Relaxed structures: YSc2N3

The Sc and Y atoms of YSc2N3 were arranged in different patterns on the sites that they share. All patterns used one cell of 12 atoms with 6 of these sites, and the atoms and the lattice relaxed.

YSc2N3 (C2/m), relaxed in PBE (VASP):
{"group": "C2/m", "cell": {"a": 5.698, "b": 3.291, "c": 8.053, "beta": 90.0}, "sites": [["N", "2d", 0, 0.5, 0.5], ["N", "4i", 0.1666, 0, 0.8203], ["Sc", "4i", 0.1667, 0, 0.3402], ["Y", "2b", 0, 0.5, 0]]}
